Computed properties of BaSrCd2O2S2 (P3m1)

The starting structure is a calculated one from the Open Quantum Materials Database.

r2SCAN: meta-GGA DFT (our DFT code), gave the structure
HSE06: hybrid DFT (our DFT code), at the r2SCAN geometry
PBEsol: plane-wave DFT (our DFT code), relaxed for itself

Computing times, on virtual CPUs of a shared AMD EPYC server
Method | k-points | One run
r2SCAN (our DFT code) | 7×7×2 | 42 s on 1 CPU
PBEsol (our DFT code) | 7×7×2 | 21 s on 1 CPU
r2SCAN+D3(BJ) (our DFT code) | 7×7×2 | 16 s on 1 CPU
MVS (VASP) | 7×7×2 | not given
LC-ωPBE (VASP) | 4×4×1 | not given
HSE06 (our DFT code) | 4×4×1 | 35 s on 1 CPU
HSE06+BSE (VASP) | 7×7×2 | not given
One run is the wall time to compute the 8-atom cell from scratch, at fixed geometry with those k-points, plus any analysis of its bands, orbitals and charges, which differs between methods. The time of a method with +BSE in its name includes its semilocal bands and screening, but not the run whose gap it borrows.

The formation energy's elemental references include the S8 molecule.

The crystal is trigonal (P3m1). Its primitive cell in POSCAR format:
BaSrCd2O2S2
1.0
4.1236 0 0
-2.0618 3.5712 0
0 0 12.3584
O S Sr Cd Ba
2 2 1 2 1
Direct
0.6667 0.3333 0.4442
0.6667 0.3333 0.928
0 0 0.676
0.3333 0.6667 0.1927
0.3333 0.6667 0.4976
0.6667 0.3333 0.2725
0.6667 0.3333 0.756
0 0 0.9974

Ba has 3 O at 2.53 Å; Sr has 3 O at 2.47 Å; Cd has 1 O at 2.12 and 3 S at 2.58 Å.

At 0 K, r2SCAN finds no imaginary vibration at the zone centre.

Property | r2SCAN | HSE06 | PBEsol
Band gap (eV) | 2.44 | 3.05 | 1.91
Formation energy (eV/atom) | −1.907 | n/a | −1.725
Volume per atom (Å³) | 22.75 | n/a | 22.05
Mean static permittivity | 10.6 | n/a | 11.3
Bulk modulus (GPa) | n/a | n/a | 60
Harmonic-mean electron mass (m_e) | 0.267 | n/a | 0.234

In r2SCAN the gap is direct; the valence edge is mainly S p. LC-ωPBE typically makes a semiconductor's gap 4.5 eV too wide. The hybrid LC-ωPBE in the program VASP disagrees on the band gap, giving 8.02 eV. Excitons were added by the Bethe-Salpeter equation (HSE06+BSE, in VASP), on r2SCAN bands moved rigidly to the gap of HSE06. The equation's k-mesh and limited bands can put its refractive index 5% off, or 10% near the absorption edge. HSE06's gap is often 1 to 3 eV too narrow in a wide-gap crystal, and about 1 eV in a thin film, which puts the excitons too low by as much, and an index up to 15% too high. In HSE06+BSE, the mean refractive index at 589 nm is 2.50.